Crystal record: SnHgSe2 (P-6m2)

SnHgSe2 was derived from SnHgTe2 (P-6m2; itself made from InSe by substitution) by replacing Te by Se.

VASP relaxed the cell in rev-vdW-DF2, with PBE PAW potentials (Se, Sn_d, Hg), a 450 eV cutoff, Gaussian smearing of 0.1 eV.

Computing times, on virtual CPUs of a shared server
Method | k-points | One run
rev-vdW-DF2 (VASP) | 7×7×2 | 2.8 min on 4 CPUs
r2SCAN+rVV10 (VASP) | 7×7×2 | 11 min on 4 CPUs
One run is the wall time to compute the 8-atom cell from scratch, at fixed geometry with those k-points, plus any analysis of its bands, orbitals and charges, which differs between methods.

A machine-learned potential finds that this structure, once disturbed, distorts and gains at least 144 meV per atom.

{"space_group": "P-6m2 (No. 187)", "abc_angstrom": [4.293, 4.293, 16.712], "angles": [90, 90, 120], "sites": [["Sn", "2g", 0, 0, 0.3887], ["Se", "2i", 0.6667, 0.3333, 0.3075], ["Se", "2g", 0, 0, 0.1362], ["Hg", "2i", 0.6667, 0.3333, 0.0919]]}

Sn has 3 Se at 2.83 Å; Hg has 3 Se at 2.59 Å.

Property | rev-vdW-DF2
Formation energy (eV/atom) | −0.085
Volume per atom (Å³) | 33.34

It has no band gap in rev-vdW-DF2. Local-orbital LDA in the program SIESTA disagrees on the volume per atom, giving 30.80 Å³.